Computed properties of TaWAl6 (P-6m2)

This crystal was derived from TaMoCu6 (P-6m2; itself made from TaMoCo6 by substitution) by replacing Mo by W, then replacing Cu by Al.

PBEsol: plane-wave DFT (GPAW), gave the structure
PET-OMat-S: machine-learned potential, relaxed for itself

Computing times, on virtual CPUs of a shared server
Method | k-points | One run
PBEsol (GPAW) | 8×8×9 | 2 min on 2 CPUs
PET-OMat-S | n/a | under 1 s on 1 CPU
One run is the wall time to compute the 8-atom cell from scratch, at fixed geometry with those k-points, plus any analysis of its bands, orbitals and charges, which differs between methods.

A machine-learned potential finds that this structure, once disturbed, distorts and gains at least 36 meV per atom. The density of states is a broadened average over interpolated bands, and can be 20% or more from the value at the Fermi level itself.

Method | Formation energy (eV/atom) | Volume per atom (Å³) | Density of states at E_F (states/eV per atom)
PBEsol | −0.042 | 15.40 | 0.61
PET-OMat-S | −0.071 | 15.85 | n/a

It has no band gap in PBEsol, and the states at the Fermi level are mainly W d and Ta d.

At 0 K, PET-OMat-S finds it unstable against strain.

The crystal is hexagonal, P-6m2 (No. 187), with a = 5.557 Å, c = 4.608 Å. Its sites are Al 3j (0.1671, 0.3343, 0), 3k (0.5007, 0.0014, 1/2); W 1e (2/3, 1/3, 0); Ta 1b (0, 0, 1/2).